Computed properties of Ag3ScIn2Se6 (C2/m)

Ag3ScIn2Se6 was built from AgAlSe2 (R-3m) by replacing Al by Sc, then replacing 66.7% of the Sc by In in an ordered pattern.

We optimised the atoms and lattice with plane-wave HSE06 in our DFT code, keeping the symmetry. For comparison we relaxed it with r2SCAN (our DFT code), the machine-learned potential PET-OMat-S and PBEsol (our DFT code).

Computing times, on virtual CPUs of a shared AMD EPYC server
Method | k-points | One run
HSE06 (our DFT code) | 6×6×4 | 89 s on 12 CPUs
PBEsol (our DFT code) | 6×6×4 | 1.9 min on 1 CPU
r2SCAN (our DFT code) | 6×6×4 | 1.8 min on 2 CPUs
r2SCAN+SOC (our DFT code) | 6×6×4 | 86 s on 6 CPUs
PET-OMat-S | n/a | under 1 s on 1 CPU
One run is the wall time to compute the 12-atom cell from scratch, at fixed geometry with those k-points, plus any analysis of its bands, orbitals and charges, which differs between methods.

Property | HSE06 | r2SCAN | PET-OMat-S | PBEsol
Band gap (eV) | 1.61 | 1.25 | n/a | 0.82
Formation energy (eV/atom) | −0.704 | −0.684 | −0.559 | −0.492
Volume per atom (Å³) | 27.65 | 27.39 | 28.34 | 26.78
Bulk modulus (GPa) | n/a | n/a | 43 | n/a
Harmonic-mean electron mass (m_e) | n/a | 0.182 | n/a | 0.153
Harmonic-mean hole mass (m_e) | n/a | 0.76 | n/a | 0.71

In HSE06 the gap is indirect. Local-orbital optB88-vdW in the program SIESTA has no result, as its relaxation didn't settle in 14 steps.

At 0 K, PBEsol finds a vibration that is very soft or unstable. Its HSE06 energy of mixing from AgScSe2 and AgInSe2 in the R-3m structure is +16 meV/atom.

data_Ag3ScIn2Se6
_symmetry_space_group_name_H-M 'C2/m'
_symmetry_Int_Tables_number 12
_cell_length_a 6.989
_cell_length_b 12.11
_cell_length_c 8.188
_cell_angle_alpha 90
_cell_angle_beta 106.71
_cell_angle_gamma 90
loop_
_atom_site_label
_atom_site_fract_x
_atom_site_fract_y
_atom_site_fract_z
In1 0 0.1667 0.5
Sc1 0 0.5 0.5
Se1 0.1075 0 0.3154
Se2 0.1029 0.3347 0.3153
Ag1 0 0.3313 0
Ag2 0 0 0

Sc has 6 Se at 2.72 to 2.73 Å; In has 6 Se at 2.75 Å.